Relaxed structures: VWO5

Biaxial strain was applied to VWO5 in the (001) plane. Positive strain is tensile. Indices refer to the conventional cell of the ordered crystal (Pmn21). The atoms and the rest of the lattice relaxed, so that the only stress is the imposed one.

VWO5 (Pmn21), spin-polarized, relaxed in r2SCAN (VASP):
{"group": "Pmn2_1", "cell": {"a": 3.799, "b": 3.913, "c": 12.145}, "sites": [["O", "2a", 0, 0.001, 0.3146], ["O", "2a", 0, 0.0099, 0.6794], ["O", "2a", 0, 0.4729, 0.1517], ["O", "2a", 0, 0.4981, 0.8491], ["O", "2a", 0, 0.9837, 0.0038], ["V", "2a", 0, 0.9128, 0.8502], ["W", "2a", 0, 0.9225, 0.1512]]}

VWO5 (Pmn21), -2.4% biaxial strain in the (001) plane, spin-polarized, relaxed in r2SCAN (VASP):
{"group": "Pmn2_1", "cell": {"a": 3.708, "b": 3.82, "c": 12.398}, "sites": [["O", "2a", 0, 0.0002, 0.3126], ["O", "2a", 0, 0.0032, 0.6824], ["O", "2a", 0, 0.4775, 0.15], ["O", "2a", 0, 0.4937, 0.8519], ["O", "2a", 0, 0.9856, 0.003], ["V", "2a", 0, 0.9206, 0.852], ["W", "2a", 0, 0.9462, 0.1481]]}

VWO5 (Pmn21), -2.4% biaxial strain in the (001) plane, spin-polarized, relaxed in PBEsol (VASP):
{"group": "Pmn2_1", "cell": {"a": 3.718, "b": 3.715, "c": 12.459}, "sites": [["O", "2a", 0, 0.0003, 0.6842], ["O", "2a", 0, 0.0037, 0.3129], ["O", "2a", 0, 0.4946, 0.8516], ["O", "2a", 0, 0.496, 0.1489], ["O", "2a", 0, 0.9943, 0.0008], ["V", "2a", 0, 0.9382, 0.8541], ["W", "2a", 0, 0.9941, 0.1476]]}

VWO5 (Pmn21), -1.2% biaxial strain in the (001) plane, spin-polarized, relaxed in r2SCAN (VASP):
{"group": "Pmn2_1", "cell": {"a": 3.753, "b": 3.867, "c": 12.254}, "sites": [["O", "2a", 0, 0.0005, 0.3138], ["O", "2a", 0, 0.0038, 0.6803], ["O", "2a", 0, 0.4742, 0.1512], ["O", "2a", 0, 0.4942, 0.8503], ["O", "2a", 0, 0.9837, 0.0035], ["V", "2a", 0, 0.9148, 0.851], ["W", "2a", 0, 0.9312, 0.15]]}

VWO5 (Pmn21), -1.2% biaxial strain in the (001) plane, spin-polarized, relaxed in PBEsol (VASP):
{"group": "Pmn2_1", "cell": {"a": 3.764, "b": 3.761, "c": 12.322}, "sites": [["O", "2a", 0, 0.0023, 0.6824], ["O", "2a", 0, 0.0047, 0.3145], ["O", "2a", 0, 0.4942, 0.1505], ["O", "2a", 0, 0.4951, 0.8503], ["O", "2a", 0, 0.9933, 0.0008], ["V", "2a", 0, 0.9302, 0.8525], ["W", "2a", 0, 0.9907, 0.1491]]}

VWO5 (Pmn21), +1.2% biaxial strain in the (001) plane, spin-polarized, relaxed in r2SCAN (VASP):
{"group": "Pmn2_1", "cell": {"a": 3.844, "b": 3.961, "c": 12.045}, "sites": [["O", "2a", 0, 0.0042, 0.3152], ["O", "2a", 0, 0.0141, 0.6789], ["O", "2a", 0, 0.4752, 0.1522], ["O", "2a", 0, 0.5005, 0.8484], ["O", "2a", 0, 0.9852, 0.0038], ["V", "2a", 0, 0.9094, 0.8493], ["W", "2a", 0, 0.9181, 0.1522]]}

VWO5 (Pmn21), +1.2% biaxial strain in the (001) plane, spin-polarized, relaxed in PBEsol (VASP):
{"group": "Pmn2_1", "cell": {"a": 3.855, "b": 3.852, "c": 12.019}, "sites": [["O", "2a", 0, 0.0063, 0.3189], ["O", "2a", 0, 0.0163, 0.6783], ["O", "2a", 0, 0.4822, 0.1532], ["O", "2a", 0, 0.4986, 0.8475], ["O", "2a", 0, 0.9892, 0.0008], ["V", "2a", 0, 0.9192, 0.8491], ["W", "2a", 0, 0.9579, 0.1522]]}

VWO5 (Pmn21), +2.4% biaxial strain in the (001) plane, spin-polarized, relaxed in r2SCAN (VASP):
{"group": "Pmn2_1", "cell": {"a": 3.89, "b": 4.007, "c": 11.954}, "sites": [["O", "2a", 0, 0.0067, 0.3157], ["O", "2a", 0, 0.0191, 0.6786], ["O", "2a", 0, 0.4775, 0.1524], ["O", "2a", 0, 0.5042, 0.8477], ["O", "2a", 0, 0.9873, 0.0039], ["V", "2a", 0, 0.9074, 0.8485], ["W", "2a", 0, 0.9138, 0.1531]]}

VWO5 (Pmn21), +2.4% biaxial strain in the (001) plane, spin-polarized, relaxed in PBEsol (VASP):
{"group": "Pmn2_1", "cell": {"a": 3.901, "b": 3.898, "c": 11.931}, "sites": [["O", "2a", 0, 0.0088, 0.3188], ["O", "2a", 0, 0.0213, 0.6781], ["O", "2a", 0, 0.4793, 0.1531], ["O", "2a", 0, 0.5017, 0.8468], ["O", "2a", 0, 0.9895, 0.001], ["V", "2a", 0, 0.9165, 0.8487], ["W", "2a", 0, 0.9422, 0.1533]]}

VWO5 (Pmn21), +2.4% biaxial strain in the (001) plane, other dimensions held, spin-polarized, relaxed in r2SCAN (VASP):
{"group": "Pmn2_1", "cell": {"a": 3.89, "b": 4.007, "c": 12.145}, "sites": [["O", "2a", 0, 0.0043, 0.3138], ["O", "2a", 0, 0.0167, 0.6793], ["O", "2a", 0, 0.4805, 0.1523], ["O", "2a", 0, 0.5082, 0.8486], ["O", "2a", 0, 0.986, 0.0048], ["V", "2a", 0, 0.9116, 0.8489], ["W", "2a", 0, 0.9174, 0.1523]]}

VWO5 (Pmn21), +2.4% biaxial strain in the (001) plane, other dimensions held, spin-polarized, relaxed in PBEsol (VASP):
{"group": "Pmn2_1", "cell": {"a": 3.901, "b": 3.898, "c": 12.134}, "sites": [["O", "2a", 0, 0.0067, 0.3161], ["O", "2a", 0, 0.0175, 0.6794], ["O", "2a", 0, 0.4817, 0.1524], ["O", "2a", 0, 0.5053, 0.8481], ["O", "2a", 0, 0.9889, 0.0019], ["V", "2a", 0, 0.9205, 0.8497], ["W", "2a", 0, 0.9448, 0.1523]]}
